Crystal record: AlIn2Ga2P3As2 (Cm)

This crystal was derived from In3Ga2P3As2 (Cm; itself made from InP by substitution) by replacing 33.3% of the In by Al in an ordered pattern.

Structure relaxed by PBE in a DFT program. Also run on that structure: the hybrid B3LYP. Relaxed separately: the machine-learned potential PET-OMat-S.

Computing times, on virtual CPUs of a shared Intel Xeon (Granite Rapids) server
Method | k-points | One run
PBE | 7×7×7 | 4.8 min on 2 CPUs
r2SCAN | 7×7×7 | 6 min on 1 CPU
B3LYP | 4×4×4 | 4.9 min on 6 CPUs
PET-OMat-S | n/a | under 1 s on 1 CPU
One run is the wall time to compute the 10-atom cell from scratch, at fixed geometry with those k-points, plus any analysis of its bands, orbitals and charges, which differs between methods.

The formation energy's elemental references include orthorhombic P.

The crystal is monoclinic (Cm). Its primitive cell in fractional coordinates:
a, b, c = 4.074, 7.082, 9.128 Å; α, β, γ = 82.39°, 77.11°, 106.72°
P 0.7513 0.7637 0.261
P 0.3462 0.1401 0.4477
P 0.9627 0.5691 0.6437
Ga 0.2023 0.8059 0.4013
Ga 0.4085 0.6027 0.7857
As 0.5313 0.9304 0.8678
As 0.1577 0.3434 0.0281
Al 0.9853 0.9835 0.013
In 0.6057 0.4089 0.1974
In 0.7991 0.2023 0.6041

Al has 3 As at 2.47 to 2.48 and 1 P at 2.39 Å.

At 0 K, PET-OMat-S finds no imaginary vibration in a supercell of 80 atoms. Its PBE energy of mixing from In3Ga2P3As2 and Al3Ga2P3As2 in the Cm structure is +5 meV/atom.

Property | Method and value
Band gap (eV) | PBE gives 0.66, B3LYP gives 1.67
Formation energy (eV/atom) | PBE gives −0.346, PET-OMat-S gives −0.337
Volume per atom (Å³) | PBE gives 24.03, PET-OMat-S gives 24.05
Bulk modulus (GPa) | PET-OMat-S gives 63
Harmonic-mean electron mass (m_e) | PBE gives 0.059
Harmonic-mean hole mass (m_e) | PBE gives 0.14

In PBE the gap is direct; the valence edge is mainly As p and P p.